Relaxed structures: LiCN

Shear strain was applied to LiCN between [001] and [010]. The strain is the decrease of the right angle between them, in hundredths of a radian. Only the atoms relaxed in the strained cells.

LiCN (Pnma), relaxed in HSE06 (VASP):
{"group": "Pnma", "cell": {"a": 8.612, "b": 3.684, "c": 6.717}, "sites": [["C", "4c", 0.1983, 0.75, 0.7467], ["Li", "4c", 0.1239, 0.25, 0.0291], ["N", "4c", 0.1001, 0.75, 0.8669]]}

LiCN (Pnma), relaxed in r2SCAN (VASP) (doubtful: it relaxed to a cell whose proportions differ from the given one's by over 8%):
{"group": "Pnma", "cell": {"a": 8.758, "b": 3.664, "c": 6.279}, "sites": [["C", "4c", 0.1856, 0.75, 0.721], ["Li", "4c", 0.1244, 0.25, 0.0118], ["N", "4c", 0.0846, 0.75, 0.8436]]}

LiCN (Pnma), +1.2% shear strain between [001] and [010], relaxed in HSE06 (VASP):
{"group": "P2_1/c", "cell": {"a": 3.683, "b": 8.635, "c": 7.614, "beta": 118.23}, "sites": [["C", "4e", 0.4983, 0.6987, 0.2475], ["Li", "4e", 0.2789, 0.6236, 0.53], ["N", "4e", 0.3801, 0.1003, 0.133]]}

LiCN (Pnma), +1.2% shear strain between [001] and [010], relaxed in PBEsol (VASP):
{"group": "P2_1/c", "cell": {"a": 3.656, "b": 8.673, "c": 7.491, "beta": 118.53}, "sites": [["C", "4e", 0.4906, 0.6959, 0.2403], ["Li", "4e", 0.2734, 0.6237, 0.5251], ["N", "4e", 0.387, 0.0952, 0.1396]]}

LiCN (Pnma), +1.2% shear strain between [001] and [010], relaxed in r2SCAN (VASP):
{"group": "P2_1/c", "cell": {"a": 3.666, "b": 8.73, "c": 7.261, "beta": 119.63}, "sites": [["C", "4e", 0.4732, 0.6858, 0.2215], ["Li", "4e", 0.2612, 0.6246, 0.5116], ["N", "4e", 0.4022, 0.0851, 0.1555]]}

LiCN (Pnma), +2.4% shear strain between [001] and [010], relaxed in HSE06 (VASP):
{"group": "P2_1/c", "cell": {"a": 3.683, "b": 8.635, "c": 7.576, "beta": 117.7}, "sites": [["C", "4e", 0.4986, 0.6987, 0.2472], ["Li", "4e", 0.2772, 0.6233, 0.5298], ["N", "4e", 0.3774, 0.1005, 0.1329]]}

LiCN (Pnma), +2.4% shear strain between [001] and [010], relaxed in PBEsol (VASP):
{"group": "P2_1/c", "cell": {"a": 3.657, "b": 8.673, "c": 7.453, "beta": 118.0}, "sites": [["C", "4e", 0.4911, 0.6959, 0.2403], ["Li", "4e", 0.2718, 0.6237, 0.5252], ["N", "4e", 0.3843, 0.0953, 0.1396]]}

LiCN (Pnma), +2.4% shear strain between [001] and [010], relaxed in r2SCAN (VASP):
{"group": "P2_1/c", "cell": {"a": 3.666, "b": 8.73, "c": 7.223, "beta": 119.11}, "sites": [["C", "4e", 0.4771, 0.6868, 0.2223], ["Li", "4e", 0.2631, 0.6238, 0.5123], ["N", "4e", 0.398, 0.0859, 0.1552]]}

LiCN (Pnma), +3.6% shear strain between [001] and [010], relaxed in HSE06 (VASP):
{"group": "P2_1/c", "cell": {"a": 3.683, "b": 8.635, "c": 7.537, "beta": 117.17}, "sites": [["C", "4e", 0.4999, 0.6983, 0.2473], ["Li", "4e", 0.2767, 0.6238, 0.53], ["N", "4e", 0.3745, 0.1, 0.1331]]}

LiCN (Pnma), +3.6% shear strain between [001] and [010], relaxed in PBEsol (VASP):
{"group": "P2_1/c", "cell": {"a": 3.657, "b": 8.673, "c": 7.415, "beta": 117.47}, "sites": [["C", "4e", 0.4919, 0.696, 0.2405], ["Li", "4e", 0.2705, 0.6237, 0.5253], ["N", "4e", 0.3815, 0.0953, 0.1395]]}

LiCN (Pnma), +3.6% shear strain between [001] and [010], relaxed in r2SCAN (VASP):
{"group": "P2_1/c", "cell": {"a": 3.666, "b": 8.73, "c": 7.185, "beta": 118.59}, "sites": [["C", "4e", 0.4804, 0.6871, 0.2235], ["Li", "4e", 0.2642, 0.6241, 0.5137], ["N", "4e", 0.3935, 0.0862, 0.1542]]}
